Relaxed structures: PbSi3C3Sn

Biaxial strain was applied to PbSi3C3Sn in the (001) plane. Positive strain is tensile. Indices refer to the conventional cell of the ordered crystal (Pm). The atoms and the rest of the lattice relaxed, so that the only stress is the imposed one.

PbSi3C3Sn (Pm), relaxed in r2SCAN (our DFT code):
{"group": "Pm", "cell": {"a": 6.172, "b": 3.222, "c": 6.44, "beta": 90.62}, "sites": [["C", "1a", 0.3661, 0, 0.8408], ["C", "1b", 0.1644, 0.5, 0.4837], ["C", "1b", 0.8127, 0.5, 0.8378], ["Pb", "1a", 0.6372, 0, 0.318], ["Si", "1a", 0.2961, 0, 0.5572], ["Si", "1a", 0.6612, 0, 0.9061], ["Si", "1b", 0.8853, 0.5, 0.557], ["Sn", "1b", 0.1771, 0.5, 0.9994]]}

PbSi3C3Sn (Pm), relaxed in PBEsol (our DFT code):
{"group": "Pm", "cell": {"a": 6.131, "b": 3.213, "c": 6.386, "beta": 92.27}, "sites": [["C", "1a", 0.367, 0, 0.8395], ["C", "1b", 0.1584, 0.5, 0.4721], ["C", "1b", 0.8205, 0.5, 0.8444], ["Pb", "1a", 0.6292, 0, 0.3173], ["Si", "1a", 0.2903, 0, 0.5538], ["Si", "1a", 0.6663, 0, 0.9071], ["Si", "1b", 0.8828, 0.5, 0.5597], ["Sn", "1b", 0.1855, 0.5, 0.006]]}

PbSi3C3Sn (Pm), relaxed in AM05 (VASP):
{"group": "Pm", "cell": {"a": 6.13, "b": 3.213, "c": 6.384, "beta": 92.45}, "sites": [["C", "1a", 0.3675, 0, 0.839], ["C", "1b", 0.1573, 0.5, 0.4714], ["C", "1b", 0.8215, 0.5, 0.8455], ["Pb", "1a", 0.628, 0, 0.3178], ["Si", "1a", 0.2893, 0, 0.5533], ["Si", "1a", 0.6671, 0, 0.9077], ["Si", "1b", 0.8822, 0.5, 0.5604], ["Sn", "1b", 0.1872, 0.5, 0.0048]]}

PbSi3C3Sn (Pm), relaxed in r2SCAN+rVV10 (our DFT code):
{"group": "Pm", "cell": {"a": 6.152, "b": 3.216, "c": 6.396, "beta": 90.53}, "sites": [["C", "1a", 0.3643, 0, 0.8424], ["C", "1b", 0.1656, 0.5, 0.4794], ["C", "1b", 0.8131, 0.5, 0.8382], ["Pb", "1a", 0.6385, 0, 0.3179], ["Si", "1a", 0.2966, 0, 0.5567], ["Si", "1a", 0.6606, 0, 0.9062], ["Si", "1b", 0.8861, 0.5, 0.5559], ["Sn", "1b", 0.1752, 0.5, 0.0034]]}

PbSi3C3Sn (Pm), relaxed in mBEEF (VASP):
{"group": "Pm", "cell": {"a": 6.17, "b": 3.212, "c": 6.364, "beta": 90.12}, "sites": [["C", "1a", 0.3649, 0, 0.8422], ["C", "1b", 0.1662, 0.5, 0.478], ["C", "1b", 0.8115, 0.5, 0.837], ["Pb", "1a", 0.6407, 0, 0.3196], ["Si", "1a", 0.2967, 0, 0.5565], ["Si", "1a", 0.6594, 0, 0.9061], ["Si", "1b", 0.8877, 0.5, 0.5552], ["Sn", "1b", 0.173, 0.5, 0.0054]]}

PbSi3C3Sn (Pm), relaxed in HSE06 (our DFT code):
{"group": "Pm", "cell": {"a": 6.141, "b": 3.241, "c": 6.246, "beta": 90.54}, "sites": [["C", "1a", 0.643, 0, 0.8498], ["C", "1b", 0.1881, 0.5, 0.8388], ["C", "1b", 0.8292, 0.5, 0.4667], ["Pb", "1a", 0.3512, 0, 0.323], ["Si", "1a", 0.3429, 0, 0.9077], ["Si", "1a", 0.701, 0, 0.5537], ["Si", "1b", 0.1117, 0.5, 0.5497], ["Sn", "1b", 0.833, 0.5, 0.0105]]}

PbSi3C3Sn (Pm), relaxed in LDA (CP2K):
{"group": "Pm", "cell": {"a": 6.077, "b": 3.214, "c": 6.16, "beta": 90.22}, "sites": [["C", "1a", 0.3579, 0, 0.8477], ["C", "1b", 0.1679, 0.5, 0.4635], ["C", "1b", 0.8135, 0.5, 0.8412], ["Pb", "1a", 0.6459, 0, 0.3254], ["Si", "1a", 0.2977, 0, 0.5503], ["Si", "1a", 0.6587, 0, 0.9102], ["Si", "1b", 0.8866, 0.5, 0.55], ["Sn", "1b", 0.1719, 0.5, 0.0116]]}

PbSi3C3Sn (Pm), -2% biaxial strain in the (001) plane, relaxed in r2SCAN (our DFT code):
{"group": "Pm", "cell": {"a": 6.044, "b": 3.158, "c": 6.525, "beta": 91.25}, "sites": [["C", "1a", 0.366, 0, 0.8385], ["C", "1b", 0.1623, 0.5, 0.4824], ["C", "1b", 0.8185, 0.5, 0.8398], ["Pb", "1a", 0.6331, 0, 0.3141], ["Si", "1a", 0.2961, 0, 0.5583], ["Si", "1a", 0.6639, 0, 0.9063], ["Si", "1b", 0.8819, 0.5, 0.5607], ["Sn", "1b", 0.1781, 0.5, 0.9999]]}

PbSi3C3Sn (Pm), -2% biaxial strain in the (001) plane, relaxed in PBEsol (our DFT code):
{"group": "Pm", "cell": {"a": 6.004, "b": 3.149, "c": 6.479, "beta": 92.96}, "sites": [["C", "1a", 0.3671, 0, 0.837], ["C", "1b", 0.1553, 0.5, 0.471], ["C", "1b", 0.8262, 0.5, 0.8461], ["Pb", "1a", 0.6246, 0, 0.3126], ["Si", "1a", 0.2901, 0, 0.5552], ["Si", "1a", 0.6692, 0, 0.9077], ["Si", "1b", 0.8795, 0.5, 0.5641], ["Sn", "1b", 0.188, 0.5, 0.0063]]}

PbSi3C3Sn (Pm), -2% biaxial strain in the (001) plane, relaxed in r2SCAN+rVV10 (our DFT code):
{"group": "Pm", "cell": {"a": 6.024, "b": 3.152, "c": 6.482, "beta": 91.45}, "sites": [["C", "1a", 0.3652, 0, 0.839], ["C", "1b", 0.1617, 0.5, 0.4782], ["C", "1b", 0.8197, 0.5, 0.841], ["Pb", "1a", 0.6328, 0, 0.3139], ["Si", "1a", 0.2957, 0, 0.5572], ["Si", "1a", 0.6642, 0, 0.9069], ["Si", "1b", 0.882, 0.5, 0.5605], ["Sn", "1b", 0.1787, 0.5, 0.0033]]}

PbSi3C3Sn (Pm), -2% biaxial strain in the (001) plane, relaxed in HSE06 (our DFT code):
{"group": "Pm", "cell": {"a": 6.011, "b": 3.175, "c": 6.412, "beta": 91.12}, "sites": [["C", "1a", 0.3618, 0, 0.8422], ["C", "1b", 0.1642, 0.5, 0.4729], ["C", "1b", 0.8183, 0.5, 0.8417], ["Pb", "1a", 0.6377, 0, 0.3168], ["Si", "1a", 0.2959, 0, 0.5554], ["Si", "1a", 0.6627, 0, 0.9084], ["Si", "1b", 0.8838, 0.5, 0.5589], ["Sn", "1b", 0.1756, 0.5, 0.0038]]}

PbSi3C3Sn (Pm), -2% biaxial strain in the (001) plane, relaxed in LDA (CP2K):
{"group": "Pm", "cell": {"a": 5.95, "b": 3.148, "c": 6.313, "beta": 91.04}, "sites": [["C", "1a", 0.3598, 0, 0.8427], ["C", "1b", 0.1648, 0.5, 0.4703], ["C", "1b", 0.818, 0.5, 0.8417], ["Pb", "1a", 0.6394, 0, 0.3184], ["Si", "1a", 0.2977, 0, 0.5533], ["Si", "1a", 0.6615, 0, 0.9092], ["Si", "1b", 0.8835, 0.5, 0.5569], ["Sn", "1b", 0.1752, 0.5, 0.0075]]}

PbSi3C3Sn (Pm), -1% biaxial strain in the (001) plane, relaxed in r2SCAN (our DFT code):
{"group": "Pm", "cell": {"a": 6.106, "b": 3.19, "c": 6.482, "beta": 90.96}, "sites": [["C", "1a", 0.3661, 0, 0.8396], ["C", "1b", 0.1633, 0.5, 0.4831], ["C", "1b", 0.8158, 0.5, 0.8389], ["Pb", "1a", 0.6349, 0, 0.316], ["Si", "1a", 0.2961, 0, 0.5577], ["Si", "1a", 0.6627, 0, 0.9063], ["Si", "1b", 0.8835, 0.5, 0.5588], ["Sn", "1b", 0.1776, 0.5, 0.9996]]}

PbSi3C3Sn (Pm), -1% biaxial strain in the (001) plane, relaxed in PBEsol (our DFT code):
{"group": "Pm", "cell": {"a": 6.066, "b": 3.181, "c": 6.431, "beta": 92.68}, "sites": [["C", "1a", 0.3671, 0, 0.8381], ["C", "1b", 0.1566, 0.5, 0.4715], ["C", "1b", 0.8236, 0.5, 0.8455], ["Pb", "1a", 0.6266, 0, 0.3149], ["Si", "1a", 0.2901, 0, 0.5543], ["Si", "1a", 0.668, 0, 0.9076], ["Si", "1b", 0.8809, 0.5, 0.5619], ["Sn", "1b", 0.187, 0.5, 0.0061]]}

PbSi3C3Sn (Pm), -1% biaxial strain in the (001) plane, relaxed in r2SCAN+rVV10 (our DFT code):
{"group": "Pm", "cell": {"a": 6.087, "b": 3.184, "c": 6.44, "beta": 91.15}, "sites": [["C", "1a", 0.3652, 0, 0.8404], ["C", "1b", 0.1631, 0.5, 0.4787], ["C", "1b", 0.817, 0.5, 0.84], ["Pb", "1a", 0.6347, 0, 0.3159], ["Si", "1a", 0.2956, 0, 0.5567], ["Si", "1a", 0.663, 0, 0.9068], ["Si", "1b", 0.8837, 0.5, 0.5584], ["Sn", "1b", 0.1777, 0.5, 0.0031]]}

PbSi3C3Sn (Pm), -1% biaxial strain in the (001) plane, relaxed in HSE06 (our DFT code):
{"group": "Pm", "cell": {"a": 6.075, "b": 3.208, "c": 6.287, "beta": 90.22}, "sites": [["C", "1a", 0.6431, 0, 0.8484], ["C", "1b", 0.186, 0.5, 0.8396], ["C", "1b", 0.8299, 0.5, 0.4673], ["Pb", "1a", 0.3525, 0, 0.3208], ["Si", "1a", 0.3419, 0, 0.9079], ["Si", "1a", 0.7007, 0, 0.5541], ["Si", "1b", 0.1132, 0.5, 0.5519], ["Sn", "1b", 0.8327, 0.5, 0.0101]]}

PbSi3C3Sn (Pm), -1% biaxial strain in the (001) plane, relaxed in LDA (CP2K):
{"group": "Pm", "cell": {"a": 6.011, "b": 3.18, "c": 6.256, "beta": 90.87}, "sites": [["C", "1a", 0.3599, 0, 0.8439], ["C", "1b", 0.1653, 0.5, 0.4688], ["C", "1b", 0.8161, 0.5, 0.8416], ["Pb", "1a", 0.641, 0, 0.3213], ["Si", "1a", 0.2971, 0, 0.5519], ["Si", "1a", 0.6608, 0, 0.9097], ["Si", "1b", 0.8847, 0.5, 0.5546], ["Sn", "1b", 0.1751, 0.5, 0.0082]]}

PbSi3C3Sn (Pm), +1% biaxial strain in the (001) plane, relaxed in r2SCAN (our DFT code):
{"group": "Pm", "cell": {"a": 6.229, "b": 3.255, "c": 6.401, "beta": 90.29}, "sites": [["C", "1a", 0.3659, 0, 0.8422], ["C", "1b", 0.1657, 0.5, 0.4841], ["C", "1b", 0.8095, 0.5, 0.8365], ["Pb", "1a", 0.6396, 0, 0.3197], ["Si", "1a", 0.2962, 0, 0.5569], ["Si", "1a", 0.6597, 0, 0.9058], ["Si", "1b", 0.887, 0.5, 0.5552], ["Sn", "1b", 0.1766, 0.5, 0.9994]]}

PbSi3C3Sn (Pm), +1% biaxial strain in the (001) plane, relaxed in PBEsol (our DFT code):
{"group": "Pm", "cell": {"a": 6.187, "b": 3.245, "c": 6.34, "beta": 91.73}, "sites": [["C", "1a", 0.3661, 0, 0.8415], ["C", "1b", 0.1609, 0.5, 0.4724], ["C", "1b", 0.817, 0.5, 0.843], ["Pb", "1a", 0.6328, 0, 0.3194], ["Si", "1a", 0.2912, 0, 0.5536], ["Si", "1a", 0.6642, 0, 0.9065], ["Si", "1b", 0.8847, 0.5, 0.5572], ["Sn", "1b", 0.1831, 0.5, 0.0063]]}

PbSi3C3Sn (Pm), +1% biaxial strain in the (001) plane, relaxed in r2SCAN+rVV10 (our DFT code):
{"group": "Pm", "cell": {"a": 6.209, "b": 3.248, "c": 6.354, "beta": 90.22}, "sites": [["C", "1a", 0.364, 0, 0.8438], ["C", "1b", 0.1667, 0.5, 0.4794], ["C", "1b", 0.8101, 0.5, 0.8371], ["Pb", "1a", 0.6408, 0, 0.3197], ["Si", "1a", 0.2967, 0, 0.5562], ["Si", "1a", 0.6592, 0, 0.9059], ["Si", "1b", 0.8877, 0.5, 0.554], ["Sn", "1b", 0.1748, 0.5, 0.0038]]}

PbSi3C3Sn (Pm), +1% biaxial strain in the (001) plane, relaxed in HSE06 (our DFT code):
{"group": "Pm", "cell": {"a": 6.197, "b": 3.273, "c": 6.215, "beta": 90.62}, "sites": [["C", "1a", 0.6424, 0, 0.8503], ["C", "1b", 0.1896, 0.5, 0.8387], ["C", "1b", 0.8295, 0.5, 0.4666], ["Pb", "1a", 0.3508, 0, 0.3247], ["Si", "1a", 0.3433, 0, 0.9076], ["Si", "1a", 0.7018, 0, 0.553], ["Si", "1b", 0.1109, 0.5, 0.5486], ["Sn", "1b", 0.8317, 0.5, 0.0105]]}

PbSi3C3Sn (Pm), +1% biaxial strain in the (001) plane, relaxed in LDA (CP2K):
{"group": "Pm", "cell": {"a": 6.084, "b": 3.244, "c": 6.133, "beta": 90.16}, "sites": [["C", "1a", 0.8507, 0, 0.6433], ["C", "1b", 0.4582, 0.5, 0.831], ["C", "1b", 0.8415, 0.5, 0.188], ["Pb", "1a", 0.3289, 0, 0.3513], ["Si", "1a", 0.5488, 0, 0.7023], ["Si", "1a", 0.9107, 0, 0.3424], ["Si", "1b", 0.5465, 0.5, 0.1122], ["Sn", "1b", 0.0147, 0.5, 0.8295]]}

PbSi3C3Sn (Pm), +2% biaxial strain in the (001) plane, relaxed in r2SCAN (our DFT code):
{"group": "Pm", "cell": {"a": 6.291, "b": 3.287, "c": 6.362, "beta": 90.04}, "sites": [["C", "1a", 0.3661, 0, 0.8433], ["C", "1b", 0.1662, 0.5, 0.4847], ["C", "1b", 0.8064, 0.5, 0.8355], ["Pb", "1a", 0.6414, 0, 0.3215], ["Si", "1a", 0.2961, 0, 0.5564], ["Si", "1a", 0.6585, 0, 0.9056], ["Si", "1b", 0.8882, 0.5, 0.5536], ["Sn", "1b", 0.1771, 0.5, 0.9994]]}

PbSi3C3Sn (Pm), +2% biaxial strain in the (001) plane, relaxed in PBEsol (our DFT code):
{"group": "Pm", "cell": {"a": 6.248, "b": 3.277, "c": 6.281, "beta": 90.92}, "sites": [["C", "1a", 0.3644, 0, 0.8447], ["C", "1b", 0.1645, 0.5, 0.4719], ["C", "1b", 0.8123, 0.5, 0.8408], ["Pb", "1a", 0.6381, 0, 0.3218], ["Si", "1a", 0.293, 0, 0.5537], ["Si", "1a", 0.661, 0, 0.9054], ["Si", "1b", 0.8875, 0.5, 0.5538], ["Sn", "1b", 0.1792, 0.5, 0.0078]]}

PbSi3C3Sn (Pm), +2% biaxial strain in the (001) plane, relaxed in AM05 (VASP):
{"group": "Pm", "cell": {"a": 6.246, "b": 3.277, "c": 6.28, "beta": 90.91}, "sites": [["C", "1a", 0.3644, 0, 0.8446], ["C", "1b", 0.1643, 0.5, 0.4717], ["C", "1b", 0.8126, 0.5, 0.8414], ["Pb", "1a", 0.6379, 0, 0.3223], ["Si", "1a", 0.2926, 0, 0.5535], ["Si", "1a", 0.6612, 0, 0.9057], ["Si", "1b", 0.8872, 0.5, 0.5541], ["Sn", "1b", 0.1797, 0.5, 0.0067]]}

PbSi3C3Sn (Pm), +2% biaxial strain in the (001) plane, relaxed in r2SCAN+rVV10 (our DFT code):
{"group": "Pm", "cell": {"a": 6.271, "b": 3.28, "c": 6.309, "beta": 90.08}, "sites": [["C", "1a", 0.6361, 0, 0.8453], ["C", "1b", 0.1928, 0.5, 0.8362], ["C", "1b", 0.8325, 0.5, 0.479], ["Pb", "1a", 0.357, 0, 0.3218], ["Si", "1a", 0.3421, 0, 0.9058], ["Si", "1a", 0.7034, 0, 0.5556], ["Si", "1b", 0.111, 0.5, 0.5521], ["Sn", "1b", 0.8251, 0.5, 0.0043]]}

PbSi3C3Sn (Pm), +2% biaxial strain in the (001) plane, relaxed in mBEEF (VASP):
{"group": "Pm", "cell": {"a": 6.288, "b": 3.276, "c": 6.319, "beta": 90.02}, "sites": [["C", "1a", 0.6321, 0, 0.8424], ["C", "1b", 0.1931, 0.5, 0.8368], ["C", "1b", 0.8347, 0.5, 0.4826], ["Pb", "1a", 0.3581, 0, 0.3242], ["Si", "1a", 0.341, 0, 0.908], ["Si", "1a", 0.7044, 0, 0.5553], ["Si", "1b", 0.1115, 0.5, 0.554], ["Sn", "1b", 0.825, 0.5, 0.9967]]}

PbSi3C3Sn (Pm), +2% biaxial strain in the (001) plane, relaxed in HSE06 (our DFT code):
{"group": "Pm", "cell": {"a": 6.183, "b": 3.305, "c": 6.258, "beta": 90.73}, "sites": [["C", "1a", 0.8512, 0, 0.6418], ["C", "1b", 0.4667, 0.5, 0.8296], ["C", "1b", 0.838, 0.5, 0.1916], ["Pb", "1a", 0.3265, 0, 0.3504], ["Si", "1a", 0.5527, 0, 0.7022], ["Si", "1a", 0.9074, 0, 0.3438], ["Si", "1b", 0.5471, 0.5, 0.1101], ["Sn", "1b", 0.0104, 0.5, 0.8304]]}

PbSi3C3Sn (Pm), +2% biaxial strain in the (001) plane, relaxed in LDA (CP2K):
{"group": "Pm", "cell": {"a": 6.02, "b": 3.276, "c": 6.194, "beta": 90.54}, "sites": [["C", "1a", 0.8535, 0, 0.6443], ["C", "1b", 0.4538, 0.5, 0.8298], ["C", "1b", 0.8414, 0.5, 0.19], ["Pb", "1a", 0.3319, 0, 0.3487], ["Si", "1a", 0.5477, 0, 0.7022], ["Si", "1a", 0.9106, 0, 0.3438], ["Si", "1b", 0.5437, 0.5, 0.1106], ["Sn", "1b", 0.0174, 0.5, 0.8305]]}

PbSi3C3Sn (Pm), +2% biaxial strain in the (001) plane, other dimensions held, relaxed in r2SCAN (our DFT code):
{"group": "Pm", "cell": {"a": 6.296, "b": 3.287, "c": 6.44, "beta": 90.64}, "sites": [["C", "1a", 0.369, 0, 0.8403], ["C", "1b", 0.1633, 0.5, 0.4899], ["C", "1b", 0.8077, 0.5, 0.836], ["Pb", "1a", 0.6374, 0, 0.3207], ["Si", "1a", 0.2946, 0, 0.557], ["Si", "1a", 0.6607, 0, 0.9059], ["Si", "1b", 0.886, 0.5, 0.5563], ["Sn", "1b", 0.1812, 0.5, 0.9939]]}

PbSi3C3Sn (Pm), +2% biaxial strain in the (001) plane, other dimensions held, relaxed in PBEsol (our DFT code):
{"group": "Pm", "cell": {"a": 6.254, "b": 3.277, "c": 6.387, "beta": 92.3}, "sites": [["C", "1a", 0.3696, 0, 0.8392], ["C", "1b", 0.1581, 0.5, 0.4785], ["C", "1b", 0.8158, 0.5, 0.8427], ["Pb", "1a", 0.6297, 0, 0.3202], ["Si", "1a", 0.2892, 0, 0.5534], ["Si", "1a", 0.6658, 0, 0.907], ["Si", "1b", 0.8836, 0.5, 0.5587], ["Sn", "1b", 0.1883, 0.5, 0.0003]]}

PbSi3C3Sn (Pm), +2% biaxial strain in the (001) plane, other dimensions held, relaxed in r2SCAN+rVV10 (our DFT code):
{"group": "Pm", "cell": {"a": 6.276, "b": 3.28, "c": 6.395, "beta": 90.56}, "sites": [["C", "1a", 0.3671, 0, 0.8418], ["C", "1b", 0.1644, 0.5, 0.4852], ["C", "1b", 0.8085, 0.5, 0.8366], ["Pb", "1a", 0.6385, 0, 0.3207], ["Si", "1a", 0.2951, 0, 0.5563], ["Si", "1a", 0.6602, 0, 0.906], ["Si", "1b", 0.8868, 0.5, 0.5551], ["Sn", "1b", 0.1793, 0.5, 0.9983]]}

PbSi3C3Sn (Pm), +2% biaxial strain in the (001) plane, other dimensions held, relaxed in HSE06 (our DFT code):
{"group": "Pm", "cell": {"a": 6.248, "b": 3.305, "c": 6.264, "beta": 90.51}, "sites": [["C", "1a", 0.849, 0, 0.64], ["C", "1b", 0.4717, 0.5, 0.831], ["C", "1b", 0.8377, 0.5, 0.1915], ["Pb", "1a", 0.3262, 0, 0.3519], ["Si", "1a", 0.5532, 0, 0.7026], ["Si", "1a", 0.908, 0, 0.3428], ["Si", "1b", 0.5487, 0.5, 0.1115], ["Sn", "1b", 0.0056, 0.5, 0.8286]]}

PbSi3C3Sn (Pm), +2% biaxial strain in the (001) plane, other dimensions held, relaxed in LDA (CP2K):
{"group": "Pm", "cell": {"a": 6.169, "b": 3.276, "c": 6.199, "beta": 90.22}, "sites": [["C", "1a", 0.8473, 0, 0.3605], ["C", "1b", 0.4682, 0.5, 0.1666], ["C", "1b", 0.8397, 0.5, 0.8097], ["Pb", "1a", 0.3284, 0, 0.6459], ["Si", "1a", 0.5498, 0, 0.2966], ["Si", "1a", 0.9107, 0, 0.6586], ["Si", "1b", 0.5486, 0.5, 0.8867], ["Sn", "1b", 0.0073, 0.5, 0.1754]]}
